Relaxed structures: NaSe

In NaSe, a fraction x of the Se atoms was replaced by S. Every composition used one cell of 8 atoms with 4 of these sites, and the atoms and the lattice relaxed.

NaSe (P63/mmc), relaxed in LDA (VASP):
{"group": "P6_3/mmc", "cell": {"a": 4.561, "c": 10.348}, "sites": [["Na", "2a", 0, 0, 0], ["Na", "2c", "1/3", "2/3", 0.25], ["Se", "4f", "1/3", "2/3", 0.6316]]}

NaSe (P63/mmc), relaxed in OFR2 (VASP):
{"group": "P6_3/mmc", "cell": {"a": 4.604, "c": 10.63}, "sites": [["Na", "2a", 0, 0, 0], ["Na", "2c", "1/3", "2/3", 0.25], ["Se", "4f", "1/3", "2/3", 0.6347]]}

NaSe (P63/mmc), relaxed in LAK (VASP):
{"group": "P6_3/mmc", "cell": {"a": 4.646, "c": 10.787}, "sites": [["Na", "2a", 0, 0, 0], ["Na", "2c", "1/3", "2/3", 0.25], ["Se", "4f", "1/3", "2/3", 0.6367]]}

NaSe (P63/mmc), relaxed in SOGGA11-X (VASP):
{"group": "P6_3/mmc", "cell": {"a": 4.688, "c": 10.958}, "sites": [["Na", "2a", 0, 0, 0], ["Na", "2c", "1/3", "2/3", 0.25], ["Se", "4f", "1/3", "2/3", 0.6403]]}

Na4Se3S (P3m1), relaxed in HSE06 (our DFT code):
{"group": "P3m1", "cell": {"a": 4.635, "c": 10.673}, "sites": [["Na", "1a", 0, 0, 0.506], ["Na", "1a", 0, 0, 0.998], ["Na", "1b", "1/3", "2/3", 0.2528], ["Na", "1c", "2/3", "1/3", 0.7406], ["S", "1b", "1/3", "2/3", 0.6427], ["Se", "1b", "1/3", "2/3", 0.8572], ["Se", "1c", "2/3", "1/3", 0.1377], ["Se", "1c", "2/3", "1/3", 0.3649]]}

Na4Se3S (P3m1), relaxed in r2SCAN (our DFT code):
{"group": "P3m1", "cell": {"a": 4.608, "c": 10.63}, "sites": [["Na", "1a", 0, 0, 0.5063], ["Na", "1a", 0, 0, 0.9983], ["Na", "1b", "1/3", "2/3", 0.253], ["Na", "1c", "2/3", "1/3", 0.7404], ["S", "1b", "1/3", "2/3", 0.6412], ["Se", "1b", "1/3", "2/3", 0.8582], ["Se", "1c", "2/3", "1/3", 0.1364], ["Se", "1c", "2/3", "1/3", 0.3663]]}

Na4Se3S (P3m1), relaxed in SOGGA11-X (VASP):
{"group": "P3m1", "cell": {"a": 4.634, "c": 10.814}, "sites": [["Na", "1a", 0, 0, 0.5077], ["Na", "1a", 0, 0, 0.9987], ["Na", "1b", "1/3", "2/3", 0.2518], ["Na", "1c", "2/3", "1/3", 0.7414], ["S", "1b", "1/3", "2/3", 0.6442], ["Se", "1b", "1/3", "2/3", 0.8541], ["Se", "1c", "2/3", "1/3", 0.1398], ["Se", "1c", "2/3", "1/3", 0.3622]]}

Na2SeS (P63mc), relaxed in HSE06 (our DFT code):
{"group": "P6_3mc", "cell": {"a": 4.582, "c": 10.551}, "sites": [["Na", "2a", 0, 0, 0.0045], ["Na", "2b", "1/3", "2/3", 0.2432], ["S", "2b", "1/3", "2/3", 0.6427], ["Se", "2b", "1/3", "2/3", 0.8596]]}

Na2SeS (P63mc), relaxed in OFR2 (VASP):
{"group": "P6_3mc", "cell": {"a": 4.506, "c": 10.327}, "sites": [["Na", "2a", 0, 0, 0.0048], ["Na", "2b", "1/3", "2/3", 0.2449], ["S", "2b", "1/3", "2/3", 0.6381], ["Se", "2b", "1/3", "2/3", 0.8623]]}

Na2SeS (P63mc), relaxed in LAK (VASP):
{"group": "P6_3mc", "cell": {"a": 4.546, "c": 10.481}, "sites": [["Na", "2a", 0, 0, 0.0084], ["Na", "2b", "1/3", "2/3", 0.2425], ["S", "2b", "1/3", "2/3", 0.6398], ["Se", "2b", "1/3", "2/3", 0.8594]]}

Na2SeS (P63mc), relaxed in SOGGA11-X (VASP):
{"group": "P6_3mc", "cell": {"a": 4.584, "c": 10.669}, "sites": [["Na", "2a", 0, 0, 0.0044], ["Na", "2b", "1/3", "2/3", 0.2442], ["S", "2b", "1/3", "2/3", 0.6442], ["Se", "2b", "1/3", "2/3", 0.8571]]}

Na4SeS3 (P3m1), relaxed in HSE06 (our DFT code):
{"group": "P3m1", "cell": {"a": 4.532, "c": 10.408}, "sites": [["Na", "1a", 0, 0, 0.0018], ["Na", "1a", 0, 0, 0.4932], ["Na", "1b", "1/3", "2/3", 0.2465], ["Na", "1c", "2/3", "1/3", 0.7604], ["S", "1b", "1/3", "2/3", 0.8606], ["S", "1c", "2/3", "1/3", 0.1454], ["S", "1c", "2/3", "1/3", 0.3514], ["Se", "1b", "1/3", "2/3", 0.6407]]}

Na4SeS3 (P3m1), relaxed in r2SCAN (our DFT code):
{"group": "P3m1", "cell": {"a": 4.508, "c": 10.357}, "sites": [["Na", "1a", 0, 0, 0.0015], ["Na", "1a", 0, 0, 0.4931], ["Na", "1b", "1/3", "2/3", 0.2465], ["Na", "1c", "2/3", "1/3", 0.7604], ["S", "1b", "1/3", "2/3", 0.8622], ["S", "1c", "2/3", "1/3", 0.1441], ["S", "1c", "2/3", "1/3", 0.3527], ["Se", "1b", "1/3", "2/3", 0.6395]]}

Na4SeS3 (P3m1), relaxed in SOGGA11-X (VASP):
{"group": "P3m1", "cell": {"a": 4.533, "c": 10.511}, "sites": [["Na", "1a", 0, 0, 0.0031], ["Na", "1a", 0, 0, 0.4942], ["Na", "1b", "1/3", "2/3", 0.2458], ["Na", "1c", "2/3", "1/3", 0.7604], ["S", "1b", "1/3", "2/3", 0.8587], ["S", "1c", "2/3", "1/3", 0.1465], ["S", "1c", "2/3", "1/3", 0.3486], ["Se", "1b", "1/3", "2/3", 0.6426]]}

NaS (P63/mmc), relaxed in HSE06 (our DFT code):
{"group": "P6_3/mmc", "cell": {"a": 4.481, "c": 10.269}, "sites": [["Na", "2a", 0, 0, 0], ["Na", "2c", "1/3", "2/3", 0.25], ["S", "4f", "1/3", "2/3", 0.6456]]}

NaS (P63/mmc), relaxed in OFR2 (VASP):
{"group": "P6_3/mmc", "cell": {"a": 4.401, "c": 9.971}, "sites": [["Na", "2a", 0, 0, 0], ["Na", "2c", "1/3", "2/3", 0.25], ["S", "4f", "1/3", "2/3", 0.6413]]}

NaS (P63/mmc), relaxed in LAK (VASP):
{"group": "P6_3/mmc", "cell": {"a": 4.415, "c": 10.243}, "sites": [["Na", "2a", 0, 0, 0], ["Na", "2c", "1/3", "2/3", 0.25], ["S", "4f", "1/3", "2/3", 0.6453]]}

NaS (P63/mmc), relaxed in SOGGA11-X (VASP):
{"group": "P6_3/mmc", "cell": {"a": 4.486, "c": 10.337}, "sites": [["Na", "2a", 0, 0, 0], ["Na", "2c", "1/3", "2/3", 0.25], ["S", "4f", "1/3", "2/3", 0.6472]]}
